Crystal record: YScSe2 (P4/mmm)

The starting structure is a calculated one from the Alexandria database (agm003184501).

How was it computed?
The geometry is from r2SCAN (our DFT code, 500 eV cutoff) under symmetry constraints. Values from the hybrid HSE06 (our DFT code) follow a separate relaxation.

Computing times, on virtual CPUs of a shared AMD EPYC server
Method | k-points | One run
r2SCAN (our DFT code) | 10×10×7 | 38 s on 1 CPU
r2SCAN (VASP) | 10×10×7 | not given
r2SCAN+rVV10 (our DFT code) | 10×10×7 | 26 s on 1 CPU
MS-B86bl (VASP) | 10×10×7 | not given
HSE06 (our DFT code) | 8×8×6 | 47 s on 4 CPUs
HISS+SOC (our DFT code) | 8×8×6 | 2.8 min on 12 CPUs
One run is the wall time to compute the 4-atom cell from scratch, at fixed geometry with those k-points, plus any analysis of its bands, orbitals and charges, which differs between methods.

The plasma energy is the unscreened one, from the bands' slopes on the Fermi surface, which was sampled on a fine grid of its own, and not on the k-mesh. It is not the plasmon's energy, which is shifted by transitions between bands. Among metals that have been measured, Drude fits to optical data mostly come within 10% of such values for simple and noble metals. They are up to about 40% lower for transition metals and their compounds, and lower still for strongly correlated ones. The mean over directions is a root mean square. The product ρλ of resistivity and mean free path follows from the Fermi surface alone, which was sampled on a fine grid of its own, and not on the k-mesh. It assumes one mean free path λ for all electrons, and gives neither ρ nor λ by itself. The smaller it is, the less resistivity a thin film's or wire's surfaces add. As a guide to real films it is rough: among metals that have been measured, fits to resistivity against thickness match it for some, and are larger for most, at times tenfold. The mean over directions is a harmonic one. HSE06 tends to make a metal's bands too wide and its moments too large, so a GGA is often nearer to measurement.

Where are the atoms?
The crystal is tetragonal (P4/mmm). Its primitive cell in JSON:
{"lattice_angstrom": [[3.9827, 0.0, 0.0], [0.0, 3.9827, 0.0], [0.0, 0.0, 5.6306]], "species": ["Sc", "Se", "Se", "Y"], "fractional": [[0.5, 0.5, 0.5], [0.0, 0.0, 0.5], [0.5, 0.5, 0.0], [0.0, 0.0, 0.0]]}

What is known of its stability?
At 0 K, HSE06 finds no imaginary vibration at the zone centre, though the machine-learned potential PET-OMat-S finds it unstable, with imaginary vibration in a supercell of 32 atoms (down to 76i cm⁻¹).

What does the calculation predict?
Method | Formation energy (eV/atom) | Volume per atom (Å³) | Drude plasma energy (mean over directions), in eV | Resistivity times mean free path, ρλ (mean over directions), in 10⁻¹⁶ Ω m²
r2SCAN | −1.893 | 22.33 | 6.05 | 10.1
HSE06 | −1.821 | 22.05 | n/a | n/a

It has no band gap in r2SCAN, and the states at the Fermi level are mainly Sc d and Y d. It has none in HSE06 or HISS+SOC either.